Orthorhombic Sc6Ir3Cu2Ag from first principles

This crystal was built from Sc2IrCu (Fm-3m) by replacing 33.3% of the Cu by Ag in an ordered pattern.

How was it computed?
Structure relaxed by r2SCAN in our DFT code. Relaxed separately: the hybrid HSE06 (our DFT code), PBEsol (our DFT code) and the machine-learned potential PET-OMat-S.

Computing times, on virtual CPUs of a shared AMD EPYC server
Method | k-points | One run
r2SCAN (our DFT code) | 8×8×8 | 1.8 min on 2 CPUs
PBEsol (our DFT code) | 8×8×8 | 2.1 min on 1 CPU
r2SCAN+SOC (our DFT code) | 8×8×8 | 1.9 min on 6 CPUs
r2SCAN-L (VASP) | 8×8×8 | not given
HSE06 (our DFT code) | 8×8×8 | 70 s on 16 CPUs
PET-OMat-S | n/a | under 1 s on 1 CPU
One run is the wall time to compute the 12-atom cell from scratch, at fixed geometry with those k-points, plus any analysis of its bands, orbitals and charges, which differs between methods.

HSE06 tends to make a metal's bands too wide and its moments too large, so a GGA is often nearer to measurement. The density of states is a broadened average over interpolated bands, and can be 20% or more from the value at the Fermi level itself.

Where are the atoms?
The crystal is orthorhombic (Immm). Its primitive cell in extended XYZ format, in Å:
12
Lattice="-2.2989 -3.2511 2.2989 4.5892 0 4.5892 -6.8896 3.2472 2.3005" pbc="T T T"
Sc -0.035 -1.626 2.263
Sc -0.01 -1.598 6.926
Sc -2.263 1.594 4.589
Sc 2.326 -1.626 4.625
Sc -2.337 -1.598 4.599
Sc -4.589 1.594 2.263
Ag 2.295 0 2.295
Cu -2.291 -0.012 2.291
Cu -2.309 0.008 6.898
Ir 0 0 0
Ir -0.003 -0.002 4.592
Ir -4.597 -0.002 4.597

What does the calculation predict?
Property | r2SCAN | HSE06 | PBEsol | PET-OMat-S
Formation energy (eV/atom) | −0.746 | −0.781 | −0.672 | −0.691
Volume per atom (Å³) | 17.14 | 17.22 | 16.74 | 17.43
Bulk modulus (GPa) | n/a | n/a | 137 | 122
Density of states within 0.4 eV of E_F (states/eV per atom) | 0.56 | 0.47 | 0.60 | n/a
Shear modulus (GPa) | n/a | n/a | 45 | 45
Debye temperature from elasticity (K) | n/a | n/a | 294 | 294

It has no band gap in r2SCAN. It has none in HSE06 either.

What is known of its stability?
At 0 K, r2SCAN finds no imaginary vibration at the zone centre.